Relaxed structures: MoPt3

Superlattices of MoPt3 and MoNi3 were built with (111) interfaces. Each has n planes of Pt and then n of Ni, and n was varied. Each stands free: its atoms and lattice relaxed, so the two kinds of layer share one in-plane lattice. The two pure crystals are given unstrained, in the same structure.

Mo2Ni3Pt3 (R-3m), 2 + 2 superlattice, relaxed in PBEsol:
{"group": "R-3m", "cell": {"a": 5.424, "c": 25.289}, "sites": [["Mo", "6c", 0, 0, 0.1349], ["Mo", "6c", 0, 0, 0.3775], ["Ni", "18h", 0.0287, 0.5144, 0.1275], ["Pt", "18h", 0.0007, 0.5004, 0.38]]}
